Relaxed structures: MgSn2O5

Films of MgSn2O5 with (001) faces were cut to different thicknesses. Each has the bulk's composition, and bare surfaces. Indices refer to the conventional cell of the ordered crystal (Cmcm). The in-plane lattice was held at the bulk's, and all atoms relaxed.

The (001) surface of MgSn2O5 (Cmcm), 5.1 Å film, relaxed in PBEsol (GPAW):
8
Lattice="5.5398 0.0003 0 -1.4056 3.6872 0 0 0 16.7741" pbc="T T F"
O 3.042 1.16 6.58
Sn 2.897 3.216 6.746
O 0.514 0.196 6.828
Mg 1.65 0.629 8.387
O 1.756 2.781 8.387
O 0.514 0.196 9.946
Sn 2.897 3.216 10.028
O 3.042 1.16 10.194

The (001) surface of MgSn2O5 (Cmcm), 10.2 Å film, relaxed in PBEsol (GPAW):
16
Lattice="5.5398 0.0003 0 -1.4056 3.6872 0 0 0 21.8854" pbc="T T F"
O 0.798 0.304 6.682
O 3.359 1.28 6.842
Sn 3.207 3.334 6.986
Mg 1.882 0.718 8.237
O 1.94 2.851 8.509
O 0.454 0.173 9.678
O 2.983 1.137 10.336
Sn 2.814 3.184 10.368
Sn 1.32 0.503 11.517
O 1.151 2.55 11.549
O 3.681 3.515 12.208
O 2.195 0.837 13.376
Mg 2.252 2.97 13.648
Sn 0.927 0.353 14.899
O 0.776 2.407 15.043
O 3.336 3.383 15.204

The (001) surface of MgSn2O5 (Cmcm), 15.3 Å film, relaxed in PBEsol (GPAW):
24
Lattice="5.5398 0.0003 0 -1.4056 3.6872 0 0 0 26.9968" pbc="T T F"
O 0.687 0.262 6.685
O 3.237 1.234 6.814
Sn 3.09 3.29 6.95
Mg 1.767 0.674 8.252
O 1.844 2.814 8.493
O 0.396 0.151 9.703
Sn 2.737 3.155 10.328
O 2.877 1.097 10.35
Sn 1.235 0.471 11.598
O 1.091 2.528 11.621
O 3.577 3.475 12.14
O 2.094 0.798 13.498
Mg 2.216 2.956 13.498
O 3.577 3.475 14.857
Sn 1.235 0.471 15.399
O 1.091 2.528 15.376
O 2.877 1.097 16.646
Sn 2.737 3.155 16.669
O 0.396 0.151 17.293
O 1.844 2.814 18.504
Mg 1.767 0.674 18.744
Sn 3.09 3.29 20.047
O 3.237 1.234 20.182
O 0.687 0.262 20.311
